Relaxed structures: AuSbTe

Films of AuSbTe with (110) faces were cut to different thicknesses. Each has the bulk's composition, and bare surfaces. The in-plane lattice was held at the bulk's, and all atoms relaxed.

The (110) surface of AuSbTe (C2/c), 4.2 Å film, relaxed in HSE06:
12
Lattice="6.4437 -0.0671 0 -3.288 12.1532 0 0 0 16.0177" pbc="T T F"
Te 2.548 8.332 6.462
Te -1.021 10.706 6.462
Au -1.305 8.104 7.286
Au 2.832 10.933 7.286
Sb 5.829 1.436 7.412
Sb -1.013 5.448 7.412
Sb 0.963 7.547 8.606
Sb 0.565 11.491 8.606
Au 3.561 1.994 8.731
Au 1.255 4.89 8.731
Te 0.971 2.289 9.556
Te 3.845 4.595 9.556

The (110) surface of AuSbTe (C2/c), 4.2 Å film, relaxed in PBEsol:
12
Lattice="6.4112 -0.0126 0 -3.1708 11.9057 0 0 0 16.0177" pbc="T T F"
Te 2.624 8.202 6.408
Te -0.947 10.503 6.408
Au -1.221 7.931 7.254
Au 2.899 10.774 7.254
Sb 5.832 1.514 7.431
Sb -0.983 5.285 7.431
Sb 1.04 7.473 8.586
Sb 0.637 11.232 8.586
Au 3.57 1.972 8.764
Au 1.279 4.827 8.764
Te 1.005 2.256 9.609
Te 3.845 4.543 9.609

The (110) surface of AuSbTe (C2/c), 4.2 Å film, relaxed in r2SCAN:
12
Lattice="6.4871 -0.0277 0 -3.2358 12.1598 0 0 0 16.0177" pbc="T T F"
Te 2.638 8.375 6.48
Te -0.983 10.713 6.48
Au -1.247 8.103 7.314
Au 2.902 10.986 7.314
Sb 5.892 1.482 7.397
Sb -1.001 5.447 7.397
Sb 1.03 7.576 8.621
Sb 0.624 11.513 8.621
Au 3.615 2.009 8.704
Au 1.276 4.919 8.704
Te 1.012 2.309 9.538
Te 3.878 4.619 9.538

The (110) surface of AuSbTe (C2/c), 8.4 Å film, relaxed in HSE06:
24
Lattice="6.4437 -0.0671 0 -3.288 12.1532 0 0 0 20.2011" pbc="T T F"
Te -1.063 10.867 6.399
Au -0.658 8.272 6.92
Sb 5.77 1.558 7.061
Sb -0.167 5.653 7.07
Au 2.928 11.12 7.619
Te 3.643 4.907 7.754
Au 3.432 2.242 8.201
Te 2.839 8.463 8.206
Sb 0.486 11.751 8.572
Te 0.891 2.46 9.263
Sb 0.415 7.872 9.537
Au 0.745 5.183 9.559
Au 4.045 8.198 10.642
Sb 4.375 5.509 10.665
Te -2.544 10.988 10.938
Sb 4.304 1.63 11.629
Te 1.951 4.919 11.995
Au 1.358 11.139 12
Te 1.148 8.474 12.447
Au 1.862 2.261 12.582
Sb -1.487 7.796 13.131
Sb -0.98 11.823 13.14
Au -0.996 5.176 13.281
Te -0.591 2.581 13.802

The (110) surface of AuSbTe (C2/c), 8.4 Å film, relaxed in PBEsol:
24
Lattice="6.4112 -0.0126 0 -3.1708 11.9057 0 0 0 20.2011" pbc="T T F"
Te -0.982 10.598 6.464
Au -0.661 7.993 6.974
Sb -0.177 5.385 7.139
Sb 5.727 1.577 7.202
Au 2.98 10.891 7.664
Te 3.555 4.739 7.848
Te 2.918 8.234 8.129
Au 3.404 2.1 8.438
Sb 0.549 11.349 8.73
Te 0.86 2.357 9.454
Sb 0.455 7.775 9.542
Au 0.739 5.081 9.645
Au 4.139 8.097 10.556
Sb 4.422 5.403 10.659
Te -2.393 10.833 10.747
Sb 4.328 1.829 11.472
Au 1.473 11.078 11.763
Te 1.96 4.945 12.072
Te 1.322 8.439 12.353
Au 1.897 2.287 12.537
Sb -0.85 11.601 12.999
Sb -1.357 7.806 13.063
Au -0.873 5.198 13.227
Te -0.552 2.593 13.737

The (110) surface of AuSbTe (C2/c), 8.4 Å film, relaxed in r2SCAN:
24
Lattice="6.4871 -0.0277 0 -3.2358 12.1598 0 0 0 20.2011" pbc="T T F"
Te -1.037 10.87 6.417
Sb 5.836 1.591 7.048
Au -0.64 8.267 6.965
Sb -0.15 5.653 7.05
Au 2.98 11.165 7.642
Te 3.689 4.918 7.726
Au 3.494 2.242 8.189
Te 2.911 8.493 8.21
Sb 0.533 11.761 8.59
Te 0.933 2.477 9.25
Au 0.768 5.219 9.547
Sb 0.455 7.916 9.541
Sb 4.45 5.524 10.66
Au 4.137 8.22 10.654
Te -2.516 10.991 10.951
Sb 4.371 1.679 11.611
Te 1.993 4.947 11.992
Au 1.411 11.198 12.012
Te 1.215 8.522 12.475
Au 1.925 2.275 12.559
Au -0.943 5.2 13.236
Sb -1.432 7.814 13.151
Sb -0.931 11.849 13.153
Te -0.545 2.598 13.784

The (110) surface of AuSbTe (C2/c), 12.6 Å film, relaxed in HSE06:
36
Lattice="6.4437 -0.0671 0 -3.288 12.1532 0 0 0 24.3846" pbc="T T F"
Te -1.044 10.906 6.233
Au -0.644 8.331 6.8
Sb 5.8 1.536 6.946
Sb -0.171 5.658 6.986
Au 2.967 11.095 7.524
Te 3.675 4.883 7.699
Au 3.494 2.234 8.113
Te 2.969 8.437 8.204
Sb 0.509 11.735 8.446
Te 0.94 2.444 9.137
Sb 0.432 7.794 9.223
Au 0.828 5.15 9.43
Au 4.124 8.333 10.731
Te -2.539 11.13 10.77
Sb 4.561 5.681 11.084
Sb 4.204 1.844 11.403
Au 1.375 11.39 11.85
Te 1.935 5.09 11.931
Au 1.812 2.445 12.535
Te 1.252 8.745 12.454
Sb -1.017 11.991 12.981
Sb -1.374 8.154 13.3
Te -0.718 2.772 13.614
Au -0.937 5.502 13.653
Au 2.359 8.685 14.955
Sb 2.755 6.041 15.162
Te 2.247 11.391 15.248
Sb 2.678 2.1 15.938
Te 0.218 5.398 16.181
Au -0.307 11.601 16.272
Te -0.488 8.952 16.686
Au 0.22 2.74 16.86
Sb 0.675 0.146 17.439
Sb 3.358 8.177 17.399
Au 3.831 5.504 17.584
Te 4.231 2.929 18.152

The (110) surface of AuSbTe (C2/c), 12.6 Å film, relaxed in PBEsol:
36
Lattice="6.4112 -0.0126 0 -3.1708 11.9057 0 0 0 24.3846" pbc="T T F"
Te -1.078 10.665 6.428
Au -0.796 8.07 6.971
Sb 5.64 1.6 7.209
Sb -0.354 5.433 7.158
Au 2.905 10.914 7.689
Te 3.468 4.785 8.074
Te 2.896 8.261 8.229
Au 3.342 2.136 8.486
Sb 0.456 11.383 8.727
Sb 0.33 7.746 9.416
Te 0.773 2.368 9.469
Au 0.66 5.085 9.62
Au 4.15 8.166 10.72
Te -2.421 10.907 10.675
Sb 4.499 5.499 11.066
Sb 4.207 1.96 11.385
Au 1.457 11.244 11.734
Te 1.844 5.012 12.098
Te 1.442 8.599 12.287
Au 1.829 2.366 12.651
Sb -0.921 11.651 13
Sb -1.213 8.112 13.318
Te -0.704 2.716 13.709
Au -0.864 5.444 13.665
Au 2.626 8.525 14.764
Te 2.513 11.243 14.916
Sb 2.956 5.865 14.968
Sb 2.83 2.228 15.658
Au -0.056 11.475 15.898
Te 0.39 5.35 16.156
Te -0.182 8.826 16.31
Au 0.382 2.697 16.696
Sb 0.817 0.105 17.176
Sb 3.64 8.178 17.227
Au 4.082 5.541 17.414
Te 4.364 2.946 17.956

The (110) surface of AuSbTe (C2/c), 12.6 Å film, relaxed in r2SCAN:
36
Lattice="6.4871 -0.0277 0 -3.2358 12.1598 0 0 0 24.3846" pbc="T T F"
Te -1.044 10.904 6.271
Au -0.663 8.322 6.87
Sb 5.83 1.58 6.966
Sb -0.197 5.663 6.991
Au 2.991 11.149 7.56
Te 3.694 4.897 7.741
Au 3.521 2.232 8.155
Te 3.002 8.476 8.212
Sb 0.528 11.737 8.489
Te 0.94 2.472 9.161
Sb 0.453 7.858 9.282
Au 0.811 5.2 9.442
Au 4.205 8.351 10.749
Te -2.509 11.127 10.77
Sb 4.606 5.688 11.055
Sb 4.265 1.895 11.39
Au 1.429 11.445 11.849
Te 1.966 5.101 11.945
Te 1.328 8.784 12.44
Au 1.865 2.441 12.535
Sb -0.971 11.99 12.995
Sb -1.312 8.197 13.329
Te -0.685 2.786 13.614
Au -0.911 5.534 13.636
Au 2.482 8.685 14.943
Sb 2.841 6.027 15.103
Te 2.353 11.413 15.223
Sb 2.765 2.148 15.896
Te 0.292 5.409 16.173
Au -0.227 11.653 16.23
Te -0.401 8.988 16.643
Au 0.302 2.736 16.824
Sb 0.699 0.145 17.418
Sb 3.491 8.222 17.394
Au 3.956 5.564 17.515
Te 4.337 2.981 18.114
